Relaxed structures: MgAl2Se4

In MgAl2Se4, every Al atom was replaced by Sc or In. Each began in the structure of MgAl2Se4, and the atoms and the lattice relaxed within its symmetry.

MgAl2Se4 (I-42m), relaxed in GAM (VASP):
{"group": "I-42m", "cell": {"a": 5.554, "c": 12.108}, "sites": [["Al", "4d", 0, 0.5, 0.25], ["Mg", "2a", 0, 0, 0], ["Se", "8i", 0.2361, 0.2361, 0.6303]]}

MgAl2Se4 (I-42m), relaxed in r2SCAN+D3(BJ)-ATM (our DFT code):
{"group": "I-42m", "cell": {"a": 5.44, "c": 11.761}, "sites": [["Al", "4d", 0, 0.5, 0.25], ["Mg", "2a", 0, 0, 0], ["Se", "8i", 0.2316, 0.2316, 0.6278]]}

MgSc2Se4 (I-42m), relaxed in PBEsol (VASP):
{"group": "I-42m", "cell": {"a": 5.823, "c": 11.697}, "sites": [["Mg", "2a", 0, 0, 0], ["Sc", "4d", 0, 0.5, 0.25], ["Se", "8i", 0.2376, 0.2376, 0.6206]]}

MgSc2Se4 (I-42m), relaxed in LDA (our DFT code):
{"group": "I-42m", "cell": {"a": 5.739, "c": 11.514}, "sites": [["Mg", "2a", 0, 0, 0], ["Sc", "4d", 0, 0.5, 0.25], ["Se", "8i", 0.2347, 0.2347, 0.6192]]}

MgSc2Se4 (I-42m), relaxed in GAM (VASP):
{"group": "I-42m", "cell": {"a": 6.009, "c": 12.12}, "sites": [["Mg", "2a", 0, 0, 0], ["Sc", "4d", 0, 0.5, 0.25], ["Se", "8i", 0.249, 0.249, 0.1269]]}

MgSc2Se4 (I-42m), relaxed in r2SCAN+D3(BJ)-ATM (our DFT code):
{"group": "I-42m", "cell": {"a": 5.866, "c": 11.727}, "sites": [["Mg", "2a", 0, 0, 0], ["Sc", "4d", 0, 0.5, 0.25], ["Se", "8i", 0.2419, 0.2419, 0.6215]]}

MgIn2Se4 (I-42m), relaxed in LDA (our DFT code):
{"group": "I-42m", "cell": {"a": 5.705, "c": 11.45}, "sites": [["In", "4d", 0, 0.5, 0.25], ["Mg", "2a", 0, 0, 0], ["Se", "8i", 0.2245, 0.2245, 0.6106]]}

MgIn2Se4 (I-42m), relaxed in GAM (VASP):
{"group": "I-42m", "cell": {"a": 5.97, "c": 12.178}, "sites": [["In", "4d", 0, 0.5, 0.25], ["Mg", "2a", 0, 0, 0], ["Se", "8i", 0.2389, 0.2389, 0.617]]}

MgSc2Se4 (I-42m), held on the lattice of MgAl2Se4, relaxed in r2SCAN (our DFT code):
{"group": "I-42m", "cell": {"a": 5.463, "c": 11.865}, "sites": [["Mg", "2a", 0, 0, 0], ["Sc", "4d", 0, 0.5, 0.25], ["Se", "8i", 0.2263, 0.2263, 0.6146]]}

MgSc2Se4 (I-42m), held on the lattice of MgAl2Se4, relaxed in PBEsol (VASP):
{"group": "I-42m", "cell": {"a": 5.434, "c": 11.726}, "sites": [["Mg", "2a", 0, 0, 0], ["Sc", "4d", 0, 0.5, 0.25], ["Se", "8i", 0.2205, 0.2205, 0.6129]]}

MgSc2Se4 (I-42m), held on the lattice of MgAl2Se4, relaxed in LDA (our DFT code):
{"group": "I-42m", "cell": {"a": 5.385, "c": 11.528}, "sites": [["Mg", "2a", 0, 0, 0], ["Sc", "4d", 0, 0.5, 0.25], ["Se", "8i", 0.2195, 0.2195, 0.6122]]}

MgSc2Se4 (I-42m), held on the lattice of MgAl2Se4, relaxed in GAM (VASP):
{"group": "I-42m", "cell": {"a": 5.554, "c": 12.108}, "sites": [["Mg", "2a", 0, 0, 0], ["Sc", "4d", 0, 0.5, 0.25], ["Se", "8i", 0.2313, 0.2313, 0.6177]]}
